Relaxed structures: BaSrPb4Te6

A uniaxial stress strained BaSrPb4Te6 along [010]. Positive strain is tensile. Indices refer to the conventional cell of the ordered crystal (C2/m). The atoms and the rest of the lattice relaxed, so that the only stress is the imposed one.

BaSrPb4Te6 (C2/m), relaxed in r2SCAN (our DFT code):
{"group": "C2/m", "cell": {"a": 8.164, "b": 14.153, "c": 8.148, "beta": 109.4}, "sites": [["Ba", "2a", 0, 0, 0], ["Pb", "4g", 0, 0.3354, 0], ["Pb", "4h", 0, 0.1674, 0.5], ["Sr", "2d", 0, 0.5, 0.5], ["Te", "4i", 0.2409, 0.5, 0.2514], ["Te", "8j", 0.2434, 0.3257, 0.7443]]}

BaSrPb4Te6 (C2/m), relaxed in rev-vdW-DF2 (CP2K):
{"group": "C2/m", "cell": {"a": 8.204, "b": 14.203, "c": 8.191, "beta": 109.32}, "sites": [["Ba", "2a", 0, 0, 0], ["Pb", "4g", 0, 0.3341, 0], ["Pb", "4h", 0, 0.166, 0.5], ["Sr", "2d", 0, 0.5, 0.5], ["Te", "4i", 0.2405, 0.5, 0.2523], ["Te", "8j", 0.2425, 0.3282, 0.7434]]}

BaSrPb4Te6 (C2/m), -1.2% uniaxial strain along [010], relaxed in r2SCAN (our DFT code):
{"group": "C2/m", "cell": {"a": 8.187, "b": 13.982, "c": 8.17, "beta": 109.03}, "sites": [["Ba", "2a", 0, 0, 0], ["Pb", "4g", 0, 0.3356, 0], ["Pb", "4h", 0, 0.1671, 0.5], ["Sr", "2d", 0, 0.5, 0.5], ["Te", "4i", 0.2405, 0.5, 0.2509], ["Te", "8j", 0.2431, 0.3258, 0.744]]}

BaSrPb4Te6 (C2/m), -1.2% uniaxial strain along [010], relaxed in PBEsol (our DFT code):
{"group": "C2/m", "cell": {"a": 8.059, "b": 13.788, "c": 8.047, "beta": 109.03}, "sites": [["Ba", "2a", 0, 0, 0], ["Pb", "4g", 0, 0.3346, 0], ["Pb", "4h", 0, 0.1649, 0.5], ["Sr", "2d", 0, 0.5, 0.5], ["Te", "4i", 0.2416, 0.5, 0.2517], ["Te", "8j", 0.2436, 0.3257, 0.7444]]}

BaSrPb4Te6 (C2/m), -1.2% uniaxial strain along [010], relaxed in rev-vdW-DF2 (CP2K):
{"group": "C2/m", "cell": {"a": 8.228, "b": 14.032, "c": 8.213, "beta": 108.93}, "sites": [["Ba", "2a", 0, 0, 0], ["Pb", "4g", 0, 0.3343, 0], ["Pb", "4h", 0, 0.1658, 0.5], ["Sr", "2d", 0, 0.5, 0.5], ["Te", "4i", 0.2402, 0.5, 0.2519], ["Te", "8j", 0.2423, 0.3283, 0.7431]]}

BaSrPb4Te6 (C2/m), -2.4% uniaxial strain along [010], relaxed in r2SCAN (our DFT code):
{"group": "C2/m", "cell": {"a": 8.21, "b": 13.812, "c": 8.192, "beta": 108.64}, "sites": [["Ba", "2a", 0, 0, 0], ["Pb", "4g", 0, 0.3358, 0], ["Pb", "4h", 0, 0.1669, 0.5], ["Sr", "2d", 0, 0.5, 0.5], ["Te", "4i", 0.2401, 0.5, 0.2503], ["Te", "8j", 0.2427, 0.3259, 0.7437]]}

BaSrPb4Te6 (C2/m), -2.4% uniaxial strain along [010], relaxed in PBEsol (our DFT code):
{"group": "C2/m", "cell": {"a": 8.083, "b": 13.621, "c": 8.069, "beta": 108.61}, "sites": [["Ba", "2a", 0, 0, 0], ["Pb", "4g", 0, 0.3348, 0], ["Pb", "4h", 0, 0.1647, 0.5], ["Sr", "2d", 0, 0.5, 0.5], ["Te", "4i", 0.2413, 0.5, 0.2513], ["Te", "8j", 0.2433, 0.3259, 0.7442]]}

BaSrPb4Te6 (C2/m), -2.4% uniaxial strain along [010], relaxed in rev-vdW-DF2 (CP2K):
{"group": "C2/m", "cell": {"a": 8.251, "b": 13.862, "c": 8.235, "beta": 108.52}, "sites": [["Ba", "2a", 0, 0, 0], ["Pb", "4g", 0, 0.3345, 0], ["Pb", "4h", 0, 0.1657, 0.5], ["Sr", "2d", 0, 0.5, 0.5], ["Te", "4i", 0.2398, 0.5, 0.2514], ["Te", "8j", 0.242, 0.3284, 0.7429]]}

BaSrPb4Te6 (C2/m), -3.6% uniaxial strain along [010], relaxed in r2SCAN (our DFT code):
{"group": "C2/m", "cell": {"a": 8.233, "b": 13.643, "c": 8.214, "beta": 108.24}, "sites": [["Ba", "2a", 0, 0, 0], ["Pb", "4g", 0, 0.336, 0], ["Pb", "4h", 0, 0.1667, 0.5], ["Sr", "2d", 0, 0.5, 0.5], ["Te", "4i", 0.2396, 0.5, 0.2496], ["Te", "8j", 0.2423, 0.3261, 0.7433]]}

BaSrPb4Te6 (C2/m), -3.6% uniaxial strain along [010], relaxed in PBEsol (our DFT code):
{"group": "C2/m", "cell": {"a": 8.107, "b": 13.453, "c": 8.092, "beta": 108.17}, "sites": [["Ba", "2a", 0, 0, 0], ["Pb", "4g", 0, 0.335, 0], ["Pb", "4h", 0, 0.1646, 0.5], ["Sr", "2d", 0, 0.5, 0.5], ["Te", "4i", 0.2409, 0.5, 0.2508], ["Te", "8j", 0.243, 0.326, 0.7439]]}

BaSrPb4Te6 (C2/m), -3.6% uniaxial strain along [010], relaxed in rev-vdW-DF2 (CP2K):
{"group": "C2/m", "cell": {"a": 8.275, "b": 13.691, "c": 8.257, "beta": 108.1}, "sites": [["Ba", "2a", 0, 0, 0], ["Pb", "4g", 0, 0.3346, 0], ["Pb", "4h", 0, 0.1655, 0.5], ["Sr", "2d", 0, 0.5, 0.5], ["Te", "4i", 0.2394, 0.5, 0.2508], ["Te", "8j", 0.2417, 0.3285, 0.7425]]}

BaSrPb4Te6 (C2/m), -3.6% uniaxial strain along [010], other dimensions held, relaxed in r2SCAN (our DFT code):
{"group": "C2/m", "cell": {"a": 8.163, "b": 13.643, "c": 8.147, "beta": 109.4}, "sites": [["Ba", "2a", 0, 0, 0], ["Pb", "4g", 0, 0.3349, 0], ["Pb", "4h", 0, 0.1651, 0.5], ["Sr", "2d", 0, 0.5, 0.5], ["Te", "4i", 0.2407, 0.5, 0.2511], ["Te", "8j", 0.2428, 0.3261, 0.7438]]}

BaSrPb4Te6 (C2/m), -3.6% uniaxial strain along [010], other dimensions held, relaxed in PBEsol (our DFT code):
{"group": "C2/m", "cell": {"a": 8.036, "b": 13.453, "c": 8.025, "beta": 109.44}, "sites": [["Ba", "2a", 0, 0, 0], ["Pb", "4g", 0, 0.3344, 0], ["Pb", "4h", 0, 0.1636, 0.5], ["Sr", "2d", 0, 0.5, 0.5], ["Te", "4i", 0.2411, 0.5, 0.2512], ["Te", "8j", 0.243, 0.3262, 0.7439]]}

BaSrPb4Te6 (C2/m), -3.6% uniaxial strain along [010], other dimensions held, relaxed in rev-vdW-DF2 (CP2K):
{"group": "C2/m", "cell": {"a": 8.205, "b": 13.691, "c": 8.191, "beta": 109.32}, "sites": [["Ba", "2a", 0, 0, 0], ["Pb", "4g", 0, 0.3338, 0], ["Pb", "4h", 0, 0.1645, 0.5], ["Sr", "2d", 0, 0.5, 0.5], ["Te", "4i", 0.2398, 0.5, 0.2514], ["Te", "8j", 0.2418, 0.3285, 0.7428]]}
